Monoclinic Y2ZnPtO6 from first principles

This crystal was derived from La2ZnPtO6 (C2/m) by replacing La by Y.

Method
The geometry is from HSE06 (VASP, 520 eV cutoff) under symmetry constraints. Single-point runs followed with MS2 (GPAW). Values from r2SCAN (VASP) and the machine-learned potential MACE-MPA-0 follow a separate relaxation.

Computing times, on virtual CPUs of a shared Intel Xeon server
Method | k-points | One run
HSE06 (VASP) | 3×3×3 | not given
r2SCAN (VASP) | 6×6×6 | not given
MS2 (GPAW) | 6×6×6 | 11 min on 4 CPUs
TASK (GPAW) | 6×6×6 | 12 min on 2 CPUs
HSE12s (VASP) | 3×3×3 | not given
MACE-MPA-0 | n/a | under 1 s on 1 CPU
One run is the wall time to compute the 10-atom cell from scratch, at fixed geometry with those k-points, plus any analysis of its bands, orbitals and charges, which differs between methods. Semilocal runs correct the energies, forces and stresses of HSE06 (VASP) for a coarse k-mesh, and a single run's time leaves them out.

A machine-learned potential finds that this structure, once disturbed, distorts and gains at least 22 meV per atom. Spin-orbit coupling is left out of the properties listed below, though the crystal holds Pt. The HSE06 k-mesh is coarse, which can put its gap about 0.05 eV off.

Properties
Band gap (eV): HSE06 gives 3.60, r2SCAN gives 2.20, MS2 gives 2.23
Formation energy (eV/atom): HSE06 gives −2.324, r2SCAN gives −2.460, MACE-MPA-0 gives −2.301
Volume per atom (Å³): HSE06 gives 11.87, r2SCAN gives 11.88, MACE-MPA-0 gives 12.42
Harmonic-mean hole mass (m_e): HSE06 gives 1.59, r2SCAN gives 1.60

Stability
At 0 K, MACE-MPA-0 finds it unstable against strain.

Structure
data_Y2ZnPtO6
_symmetry_space_group_name_H-M 'C2/m'
_symmetry_Int_Tables_number 12
_cell_length_a 9.727
_cell_length_b 5.405
_cell_length_c 5.415
_cell_angle_alpha 90
_cell_angle_beta 123.52
_cell_angle_gamma 90
loop_
_atom_site_label
_atom_site_fract_x
_atom_site_fract_y
_atom_site_fract_z
O1 0.2628 0 0.3864
O2 0.4237 0.2477 0.1761
Zn1 0 0 0
Y1 0.7494 0 0.2193
Pt1 0 0.5 0.5

Y has 5 O at 2.20 to 2.29 Å; Zn has 6 O at 2.03 to 2.24 Å; Pt has 6 O at 2.00 to 2.03 Å.